Relaxed structures: Ta3Nb4Co6

Biaxial strain was applied to Ta3Nb4Co6 in the (0001) plane. Positive strain is tensile. Indices refer to the conventional cell of the ordered crystal (R-3m). The atoms and the rest of the lattice relaxed, so that the only stress is the imposed one.

Ta3Nb4Co6 (R-3m), relaxed in r2SCAN (VASP):
{"group": "R-3m", "cell": {"a": 4.955, "c": 25.806}, "sites": [["Co", "18h", 0.0082, 0.5041, 0.4122], ["Nb", "6c", 0, 0, 0.3466], ["Nb", "6c", 0, 0, 0.4502], ["Ta", "3a", 0, 0, 0], ["Ta", "6c", 0, 0, 0.1662]]}

Ta3Nb4Co6 (R-3m), -1.5% biaxial strain in the (0001) plane, relaxed in r2SCAN (VASP):
{"group": "R-3m", "cell": {"a": 4.881, "c": 26.127}, "sites": [["Co", "18h", 0.0078, 0.5039, 0.4121], ["Nb", "6c", 0, 0, 0.3472], ["Nb", "6c", 0, 0, 0.4503], ["Ta", "3a", 0, 0, 0], ["Ta", "6c", 0, 0, 0.1662]]}

Ta3Nb4Co6 (R-3m), -1.5% biaxial strain in the (0001) plane, relaxed in PBEsol (VASP):
{"group": "R-3m", "cell": {"a": 4.844, "c": 26.035}, "sites": [["Co", "18h", 0.0074, 0.5037, 0.4122], ["Nb", "6c", 0, 0, 0.3472], ["Nb", "6c", 0, 0, 0.4503], ["Ta", "3a", 0, 0, 0], ["Ta", "6c", 0, 0, 0.1663]]}

Ta3Nb4Co6 (R-3m), -0.75% biaxial strain in the (0001) plane, relaxed in r2SCAN (VASP):
{"group": "R-3m", "cell": {"a": 4.918, "c": 25.965}, "sites": [["Co", "18h", 0.008, 0.504, 0.4122], ["Nb", "6c", 0, 0, 0.3469], ["Nb", "6c", 0, 0, 0.4502], ["Ta", "3a", 0, 0, 0], ["Ta", "6c", 0, 0, 0.1662]]}

Ta3Nb4Co6 (R-3m), -0.75% biaxial strain in the (0001) plane, relaxed in PBEsol (VASP):
{"group": "R-3m", "cell": {"a": 4.881, "c": 25.873}, "sites": [["Co", "18h", 0.0076, 0.5038, 0.4122], ["Nb", "6c", 0, 0, 0.3469], ["Nb", "6c", 0, 0, 0.4503], ["Ta", "3a", 0, 0, 0], ["Ta", "6c", 0, 0, 0.1663]]}

Ta3Nb4Co6 (R-3m), +0.75% biaxial strain in the (0001) plane, relaxed in r2SCAN (VASP):
{"group": "R-3m", "cell": {"a": 4.993, "c": 25.651}, "sites": [["Co", "18h", 0.0084, 0.5042, 0.4122], ["Nb", "6c", 0, 0, 0.3463], ["Nb", "6c", 0, 0, 0.4502], ["Ta", "3a", 0, 0, 0], ["Ta", "6c", 0, 0, 0.1662]]}

Ta3Nb4Co6 (R-3m), +0.75% biaxial strain in the (0001) plane, relaxed in PBEsol (VASP):
{"group": "R-3m", "cell": {"a": 4.955, "c": 25.566}, "sites": [["Co", "18h", 0.0083, 0.5041, 0.4122], ["Nb", "6c", 0, 0, 0.3463], ["Nb", "6c", 0, 0, 0.4502], ["Ta", "3a", 0, 0, 0], ["Ta", "6c", 0, 0, 0.1663]]}

Ta3Nb4Co6 (R-3m), +1.5% biaxial strain in the (0001) plane, relaxed in r2SCAN (VASP):
{"group": "R-3m", "cell": {"a": 5.03, "c": 25.503}, "sites": [["Co", "18h", 0.0087, 0.5043, 0.4122], ["Nb", "6c", 0, 0, 0.3461], ["Nb", "6c", 0, 0, 0.4502], ["Ta", "3a", 0, 0, 0], ["Ta", "6c", 0, 0, 0.1662]]}

Ta3Nb4Co6 (R-3m), +1.5% biaxial strain in the (0001) plane, relaxed in PBEsol (VASP):
{"group": "R-3m", "cell": {"a": 4.992, "c": 25.42}, "sites": [["Co", "18h", 0.0087, 0.5043, 0.4122], ["Nb", "6c", 0, 0, 0.3461], ["Nb", "6c", 0, 0, 0.4502], ["Ta", "3a", 0, 0, 0], ["Ta", "6c", 0, 0, 0.1662]]}

Ta3Nb4Co6 (R-3m), +1.5% biaxial strain in the (0001) plane, other dimensions held, relaxed in r2SCAN (VASP):
{"group": "R-3m", "cell": {"a": 5.03, "c": 25.806}, "sites": [["Co", "18h", 0.0084, 0.5042, 0.4123], ["Nb", "6c", 0, 0, 0.3461], ["Nb", "6c", 0, 0, 0.45], ["Ta", "3a", 0, 0, 0], ["Ta", "6c", 0, 0, 0.1662]]}

Ta3Nb4Co6 (R-3m), +1.5% biaxial strain in the (0001) plane, other dimensions held, relaxed in PBEsol (VASP):
{"group": "R-3m", "cell": {"a": 4.992, "c": 25.716}, "sites": [["Co", "18h", 0.0083, 0.5041, 0.4123], ["Nb", "6c", 0, 0, 0.3461], ["Nb", "6c", 0, 0, 0.4501], ["Ta", "3a", 0, 0, 0], ["Ta", "6c", 0, 0, 0.1663]]}
